Crystal record: Sc6Ag5AuAl6 (P3)

This crystal was modelled from ScAuAl (P-62c) by replacing 83.3% of the Au by Ag in an ordered pattern.

Structure relaxed by r2SCAN in our DFT code. Relaxed separately: the hybrid HSE06 (our DFT code), PBEsol (our DFT code) and the machine-learned potential PET-OMAD-S.

Computing times, on virtual CPUs of a shared AMD EPYC server
Method | k-points | One run
r2SCAN (our DFT code) | 5×5×4 | 98 s on 1 CPU
PBEsol (our DFT code) | 5×5×4 | 60 s on 1 CPU
rMS-RPBEl (VASP) | 5×5×4 | not given
r2SCAN+D3(BJ)-ATM (our DFT code) | 5×5×4 | 70 s on 1 CPU
HSE06 (our DFT code) | 5×5×4 | 3.5 min on 8 CPUs
HISS (our DFT code) | 5×5×4 | 2.3 min on 8 CPUs
PET-OMAD-S | n/a | under 1 s on 1 CPU
One run is the wall time to compute the 18-atom cell from scratch, at fixed geometry with those k-points, plus any analysis of its bands, orbitals and charges, which differs between methods.

HSE06 tends to make a metal's bands too wide and its moments too large, so a GGA is often nearer to measurement. The density of states is a broadened average over interpolated bands, and can be 20% or more from the value at the Fermi level itself.

Trigonal, P3 (No. 143), with a = 7.419 Å, c = 7.008 Å
Al 3d (0.2560, 0.2573, 0.000), 3d (0.2811, 0.2806, 0.499)
Sc 3d (0.0130, 0.4027, 0.249), 3d (0.4055, 0.0171, 0.751)
Ag 1a (0, 0, 0.270), 1a (0, 0, 0.729), 1b (1/3, 2/3, 0.524), 1b (1/3, 2/3, 0.974), 1c (2/3, 1/3, 0.028)
Au 1c (2/3, 1/3, 0.478)

Property | r2SCAN | HSE06 | PBEsol | PET-OMAD-S
Formation energy (eV/atom) | −0.474 | −0.480 | −0.483 | −0.466
Volume per atom (Å³) | 18.56 | 18.67 | 18.18 | 18.18
Bulk modulus (GPa) | n/a | n/a | n/a | 91
Density of states within 0.4 eV of E_F (states/eV per atom) | 0.41 | 0.27 | 0.47 | n/a

It has no band gap in r2SCAN, and the states at the Fermi level are mainly Sc d and Al p. It has none in HSE06 or HISS either.

At 0 K, PET-OMAD-S finds no imaginary vibration in a supercell of 36 atoms. Its r2SCAN energy of mixing from ScAuAl and ScAgAl in the P-62c structure is −3 meV/atom.